Relaxed structures: Cs2K2HgAs2

One point defect at a time was put into Cs2K2HgAs2: K vacancy; Cs-on-K antisite; As vacancy. The perfect cell has 28 atoms. Its lattice was held, and the atoms relaxed.

Cs2K2HgAs2 (R-3m), relaxed in r2SCAN+D3(BJ)-ATM (our DFT code):
{"group": "R-3m", "cell": {"a": 5.845, "c": 30.024}, "sites": [["As", "6c", 0, 0, 0.0826], ["Cs", "6c", 0, 0, 0.2048], ["Hg", "3a", 0, 0, 0], ["K", "6c", 0, 0, 0.3823]]}

A neutral K vacancy in Cs2K2HgAs2 (R-3m), 28-atom cell, spin-polarized, relaxed in r2SCAN (our DFT code):
{"group": "R3m", "cell": {"a": 11.805, "c": 30.133}, "sites": [["As", "3a", 0, 0, 0.4205], ["As", "3a", 0, 0, 0.5848], ["As", "9b", 0.1677, 0.3355, 0.7501], ["As", "9b", 0.1774, 0.3547, 0.9145], ["Cs", "3a", 0, 0, 0.2988], ["Cs", "3a", 0, 0, 0.7034], ["Cs", "9b", 0.1689, 0.3378, 0.0393], ["Cs", "9b", 0.1785, 0.3569, 0.6218], ["Hg", "3a", 0, 0, 0.5025], ["Hg", "9b", 0.1698, 0.3395, 0.8326], ["K", "3a", 0, 0, 0.1198], ["K", "9b", 0.1677, 0.3354, 0.2168], ["K", "9b", 0.1719, 0.3438, 0.4539]]}

A neutral K vacancy in Cs2K2HgAs2 (R-3m), 28-atom cell, spin-polarized, relaxed in PBEsol (VASP) (doubtful):
{"group": "R3m", "cell": {"a": 11.689, "c": 29.683}, "sites": [["As", "3a", 0, 0, 0.0856], ["As", "3a", 0, 0, 0.9189], ["As", "9b", 0.1677, 0.3354, 0.2489], ["As", "9b", 0.1764, 0.3528, 0.416], ["Cs", "3a", 0, 0, 0.2035], ["Cs", "3a", 0, 0, 0.7981], ["Cs", "9b", 0.1686, 0.3372, 0.5394], ["Cs", "9b", 0.1788, 0.3576, 0.1217], ["Hg", "3a", 0, 0, 0.0021], ["Hg", "9b", 0.1694, 0.3388, 0.3328], ["K", "3a", 0, 0, 0.6184], ["K", "9b", 0.1668, 0.3336, 0.7182], ["K", "9b", 0.1721, 0.3442, 0.9528]]}

A neutral K vacancy in Cs2K2HgAs2 (R-3m), 28-atom cell, spin-polarized, relaxed in r2SCAN+D3(BJ)-ATM (our DFT code):
{"group": "R3m", "cell": {"a": 11.69, "c": 30.024}, "sites": [["As", "3a", 0, 0, 0.0796], ["As", "3a", 0, 0, 0.915], ["As", "9b", 0.0022, 0.5011, 0.0835], ["As", "9b", 0.0205, 0.5102, 0.9188], ["Cs", "3a", 0, 0, 0.201], ["Cs", "3a", 0, 0, 0.7967], ["Cs", "9b", 0.0042, 0.5021, 0.7946], ["Cs", "9b", 0.0229, 0.5114, 0.2109], ["Hg", "3a", 0, 0, 0.9974], ["Hg", "9b", 0.0053, 0.5026, 0.0008], ["K", "3a", 0, 0, 0.3799], ["K", "9b", 0.0019, 0.5009, 0.6171], ["K", "9b", 0.0105, 0.5053, 0.3791]]}

A neutral Cs-on-K antisite in Cs2K2HgAs2 (R-3m), 28-atom cell, relaxed in r2SCAN (our DFT code):
{"group": "R3m", "cell": {"a": 11.805, "c": 30.133}, "sites": [["As", "3a", 0, 0, 0.4193], ["As", "3a", 0, 0, 0.5842], ["As", "9b", 0.0009, 0.5005, 0.4178], ["As", "9b", 0.1714, 0.3427, 0.9161], ["Cs", "3a", 0, 0, 0.2971], ["Cs", "3a", 0, 0, 0.7047], ["Cs", "3a", 0, 0, 0.8702], ["Cs", "9b", 0.1673, 0.3346, 0.0388], ["Cs", "9b", 0.1692, 0.3383, 0.6276], ["Hg", "3a", 0, 0, 0.5018], ["Hg", "9b", 0.1731, 0.3463, 0.8335], ["K", "3a", 0, 0, 0.1164], ["K", "9b", 0.0009, 0.5005, 0.8845], ["K", "9b", 0.0031, 0.5016, 0.1171]]}

A neutral Cs-on-K antisite in Cs2K2HgAs2 (R-3m), 28-atom cell, relaxed in PBEsol (VASP):
{"group": "R3m", "cell": {"a": 11.689, "c": 29.683}, "sites": [["As", "3a", 0, 0, 0.0853], ["As", "3a", 0, 0, 0.9179], ["As", "9b", 0.0007, 0.5003, 0.9164], ["As", "9b", 0.171, 0.3419, 0.4173], ["Cs", "3a", 0, 0, 0.2053], ["Cs", "3a", 0, 0, 0.3729], ["Cs", "3a", 0, 0, 0.7967], ["Cs", "9b", 0.1673, 0.3346, 0.5389], ["Cs", "9b", 0.1689, 0.3377, 0.1274], ["Hg", "3a", 0, 0, 0.0017], ["Hg", "9b", 0.1723, 0.3445, 0.3334], ["K", "3a", 0, 0, 0.6155], ["K", "9b", 0.0009, 0.5005, 0.3852], ["K", "9b", 0.0027, 0.5014, 0.6162]]}

A neutral Cs-on-K antisite in Cs2K2HgAs2 (R-3m), 28-atom cell, relaxed in r2SCAN+D3(BJ)-ATM (our DFT code):
{"group": "R3m", "cell": {"a": 11.69, "c": 30.024}, "sites": [["As", "3a", 0, 0, 0.0807], ["As", "3a", 0, 0, 0.9156], ["As", "9b", 0.0094, 0.5047, 0.9172], ["As", "9b", 0.1671, 0.3343, 0.4157], ["Cs", "3a", 0, 0, 0.2024], ["Cs", "3a", 0, 0, 0.6303], ["Cs", "3a", 0, 0, 0.7956], ["Cs", "9b", 0.0015, 0.5008, 0.7949], ["Cs", "9b", 0.0053, 0.5026, 0.2054], ["Hg", "3a", 0, 0, 0.9981], ["Hg", "9b", 0.014, 0.507, 0.9999], ["K", "3a", 0, 0, 0.3838], ["K", "9b", 0.1669, 0.3338, 0.9491], ["K", "9b", 0.1681, 0.3362, 0.7157]]}

A neutral As vacancy in Cs2K2HgAs2 (R-3m), 28-atom cell, spin-polarized, relaxed in r2SCAN (our DFT code):
{"group": "R3m", "cell": {"a": 11.805, "c": 30.133}, "sites": [["As", "3a", 0, 0, 0.954], ["As", "9b", 0.0005, 0.5003, 0.9137], ["As", "9b", 0.1671, 0.3342, 0.4124], ["Cs", "3a", 0, 0, 0.2045], ["Cs", "3a", 0, 0, 0.786], ["Cs", "9b", 0.0004, 0.5002, 0.7922], ["Cs", "9b", 0.1786, 0.3572, 0.5409], ["Hg", "3a", 0, 0, 0.0432], ["Hg", "9b", 0.1668, 0.3336, 0.3296], ["K", "3a", 0, 0, 0.3836], ["K", "3a", 0, 0, 0.6038], ["K", "9b", 0.0107, 0.5053, 0.3701], ["K", "9b", 0.169, 0.3381, 0.9548]]}

A neutral As vacancy in Cs2K2HgAs2 (R-3m), 28-atom cell, spin-polarized, relaxed in PBEsol (VASP):
{"group": "R3m", "cell": {"a": 11.689, "c": 29.683}, "sites": [["As", "3a", 0, 0, 0.9457], ["As", "9b", 0.0013, 0.5007, 0.9131], ["As", "9b", 0.1674, 0.3347, 0.4143], ["Cs", "3a", 0, 0, 0.2059], ["Cs", "3a", 0, 0, 0.7893], ["Cs", "9b", 0.0002, 0.5001, 0.7922], ["Cs", "9b", 0.1771, 0.3543, 0.5408], ["Hg", "3a", 0, 0, 0.0356], ["Hg", "9b", 0.0002, 0.5001, 0.9969], ["K", "3a", 0, 0, 0.3838], ["K", "3a", 0, 0, 0.6041], ["K", "9b", 0.0141, 0.507, 0.3729], ["K", "9b", 0.1677, 0.3354, 0.9538]]}

A neutral As vacancy in Cs2K2HgAs2 (R-3m), 28-atom cell, spin-polarized, relaxed in r2SCAN+D3(BJ)-ATM (our DFT code):
{"group": "R3m", "cell": {"a": 11.69, "c": 30.024}, "sites": [["As", "3a", 0, 0, 0.0444], ["As", "9b", 0.0008, 0.5004, 0.9209], ["As", "9b", 0.1669, 0.3337, 0.42], ["Cs", "3a", 0, 0, 0.2135], ["Cs", "3a", 0, 0, 0.7968], ["Cs", "9b", 0.0252, 0.5126, 0.7926], ["Cs", "9b", 0.1676, 0.3351, 0.5412], ["Hg", "3a", 0, 0, 0.9549], ["Hg", "9b", 0.0003, 0.5002, 0.0038], ["K", "3a", 0, 0, 0.3957], ["K", "3a", 0, 0, 0.6167], ["K", "9b", 0.0059, 0.5029, 0.3784], ["K", "9b", 0.1715, 0.343, 0.9638]]}
